Relaxed structures: Sr3CaO4

In Sr3CaO4, a fraction x of the O atoms was replaced by S. Every composition used one cell of 8 atoms with 4 of these sites, and the atoms and the lattice relaxed.

Sr3CaO4 (Pm-3m), relaxed in AM05 (VASP):
{"group": "Pm-3m", "cell": {"a": 5.073}, "sites": [["Ca", "1a", 0, 0, 0], ["O", "1b", 0.5, 0.5, 0.5], ["O", "3d", 0, 0, 0.5], ["Sr", "3c", 0, 0.5, 0.5]]}

Sr3CaO4 (Pm-3m), relaxed in SG4 (VASP):
{"group": "Pm-3m", "cell": {"a": 5.063}, "sites": [["Ca", "1a", 0, 0, 0], ["O", "1b", 0.5, 0.5, 0.5], ["O", "3d", 0, 0, 0.5], ["Sr", "3c", 0, 0.5, 0.5]]}

Sr3CaSO3 (Pm-3m), unstable to distortion according to a learned potential, relaxed in PBEsol (our DFT code):
{"group": "Pm-3m", "cell": {"a": 5.349}, "sites": [["Ca", "1a", 0, 0, 0], ["O", "3d", 0, 0, 0.5], ["S", "1b", 0.5, 0.5, 0.5], ["Sr", "3c", 0, 0.5, 0.5]]}

Sr3CaSO3 (Pm-3m), unstable to distortion according to a learned potential, relaxed in r2SCAN (our DFT code):
{"group": "Pm-3m", "cell": {"a": 5.394}, "sites": [["Ca", "1a", 0, 0, 0], ["O", "3d", 0, 0, 0.5], ["S", "1b", 0.5, 0.5, 0.5], ["Sr", "3c", 0, 0.5, 0.5]]}

Sr3CaSO3 (Pm-3m), unstable to distortion according to a learned potential, relaxed in SG4 (VASP):
{"group": "Pm-3m", "cell": {"a": 5.363}, "sites": [["Ca", "1a", 0, 0, 0], ["O", "3d", 0, 0, 0.5], ["S", "1b", 0.5, 0.5, 0.5], ["Sr", "3c", 0, 0.5, 0.5]]}

Sr3CaSO3 (Pm-3m), unstable to distortion according to a learned potential, relaxed in rSCAN (VASP):
{"group": "Pm-3m", "cell": {"a": 5.391}, "sites": [["Ca", "1a", 0, 0, 0], ["O", "3d", 0, 0, 0.5], ["S", "1b", 0.5, 0.5, 0.5], ["Sr", "3c", 0, 0.5, 0.5]]}

Sr3CaS2O2 (P4/mmm), unstable to distortion according to a learned potential, relaxed in PBEsol (our DFT code):
{"group": "P4/mmm", "cell": {"a": 5.609, "c": 5.482}, "sites": [["Ca", "1a", 0, 0, 0], ["O", "2f", 0, 0.5, 0], ["S", "1b", 0, 0, 0.5], ["S", "1d", 0.5, 0.5, 0.5], ["Sr", "1c", 0.5, 0.5, 0], ["Sr", "2e", 0, 0.5, 0.5]]}

Sr3CaS2O2 (P4/mmm), unstable to distortion according to a learned potential, relaxed in r2SCAN (our DFT code):
{"group": "P4/mmm", "cell": {"a": 5.666, "c": 5.532}, "sites": [["Ca", "1a", 0, 0, 0], ["O", "2f", 0, 0.5, 0], ["S", "1b", 0, 0, 0.5], ["S", "1d", 0.5, 0.5, 0.5], ["Sr", "1c", 0.5, 0.5, 0], ["Sr", "2e", 0, 0.5, 0.5]]}

Sr3CaS2O2 (P4/mmm), unstable to distortion according to a learned potential, relaxed in AM05 (VASP):
{"group": "P4/mmm", "cell": {"a": 5.639, "c": 5.509}, "sites": [["Ca", "1a", 0, 0, 0], ["O", "2f", 0, 0.5, 0], ["S", "1b", 0, 0, 0.5], ["S", "1d", 0.5, 0.5, 0.5], ["Sr", "1c", 0.5, 0.5, 0], ["Sr", "2e", 0, 0.5, 0.5]]}

Sr3CaS2O2 (P4/mmm), unstable to distortion according to a learned potential, relaxed in SG4 (VASP):
{"group": "P4/mmm", "cell": {"a": 5.62, "c": 5.496}, "sites": [["Ca", "1a", 0, 0, 0], ["O", "2f", 0, 0.5, 0], ["S", "1b", 0, 0, 0.5], ["S", "1d", 0.5, 0.5, 0.5], ["Sr", "1c", 0.5, 0.5, 0], ["Sr", "2e", 0, 0.5, 0.5]]}

Sr3CaS2O2 (P4/mmm), unstable to distortion according to a learned potential, relaxed in rSCAN (VASP):
{"group": "P4/mmm", "cell": {"a": 5.662, "c": 5.531}, "sites": [["Ca", "1a", 0, 0, 0], ["O", "2f", 0, 0.5, 0], ["S", "1b", 0, 0, 0.5], ["S", "1d", 0.5, 0.5, 0.5], ["Sr", "1c", 0.5, 0.5, 0], ["Sr", "2e", 0, 0.5, 0.5]]}

Sr3CaS3O (P4/mmm), unstable to distortion according to a learned potential, relaxed in PBEsol (our DFT code):
{"group": "P4/mmm", "cell": {"a": 5.711, "c": 5.815}, "sites": [["Ca", "1a", 0, 0, 0], ["O", "1b", 0, 0, 0.5], ["S", "1d", 0.5, 0.5, 0.5], ["S", "2f", 0, 0.5, 0], ["Sr", "1c", 0.5, 0.5, 0], ["Sr", "2e", 0, 0.5, 0.5]]}

Sr3CaS3O (P4/mmm), unstable to distortion according to a learned potential, relaxed in r2SCAN (our DFT code):
{"group": "P4/mmm", "cell": {"a": 5.773, "c": 5.881}, "sites": [["Ca", "1a", 0, 0, 0], ["O", "1b", 0, 0, 0.5], ["S", "1d", 0.5, 0.5, 0.5], ["S", "2f", 0, 0.5, 0], ["Sr", "1c", 0.5, 0.5, 0], ["Sr", "2e", 0, 0.5, 0.5]]}

Sr3CaS3O (P4/mmm), unstable to distortion according to a learned potential, relaxed in SG4 (VASP):
{"group": "P4/mmm", "cell": {"a": 5.72, "c": 5.822}, "sites": [["Ca", "1a", 0, 0, 0], ["O", "1b", 0, 0, 0.5], ["S", "1d", 0.5, 0.5, 0.5], ["S", "2f", 0, 0.5, 0], ["Sr", "1c", 0.5, 0.5, 0], ["Sr", "2e", 0, 0.5, 0.5]]}

Sr3CaS3O (P4/mmm), unstable to distortion according to a learned potential, relaxed in rSCAN (VASP):
{"group": "P4/mmm", "cell": {"a": 5.769, "c": 5.875}, "sites": [["Ca", "1a", 0, 0, 0], ["O", "1b", 0, 0, 0.5], ["S", "1d", 0.5, 0.5, 0.5], ["S", "2f", 0, 0.5, 0], ["Sr", "1c", 0.5, 0.5, 0], ["Sr", "2e", 0, 0.5, 0.5]]}

Sr3CaS4 (Pm-3m), relaxed in HSE06 (our DFT code):
{"group": "Pm-3m", "cell": {"a": 5.961}, "sites": [["Ca", "1a", 0, 0, 0], ["S", "1b", 0.5, 0.5, 0.5], ["S", "3d", 0, 0, 0.5], ["Sr", "3c", 0, 0.5, 0.5]]}

Sr3CaS4 (Pm-3m), relaxed in r2SCAN (our DFT code):
{"group": "Pm-3m", "cell": {"a": 5.967}, "sites": [["Ca", "1a", 0, 0, 0], ["S", "1b", 0.5, 0.5, 0.5], ["S", "3d", 0, 0, 0.5], ["Sr", "3c", 0, 0.5, 0.5]]}

Sr3CaS4 (Pm-3m), relaxed in SG4 (VASP):
{"group": "Pm-3m", "cell": {"a": 5.902}, "sites": [["Ca", "1a", 0, 0, 0], ["S", "1b", 0.5, 0.5, 0.5], ["S", "3d", 0, 0, 0.5], ["Sr", "3c", 0, 0.5, 0.5]]}

Sr3CaS4 (Pm-3m), relaxed in rSCAN (VASP):
{"group": "Pm-3m", "cell": {"a": 5.962}, "sites": [["Ca", "1a", 0, 0, 0], ["S", "1b", 0.5, 0.5, 0.5], ["S", "3d", 0, 0, 0.5], ["Sr", "3c", 0, 0.5, 0.5]]}
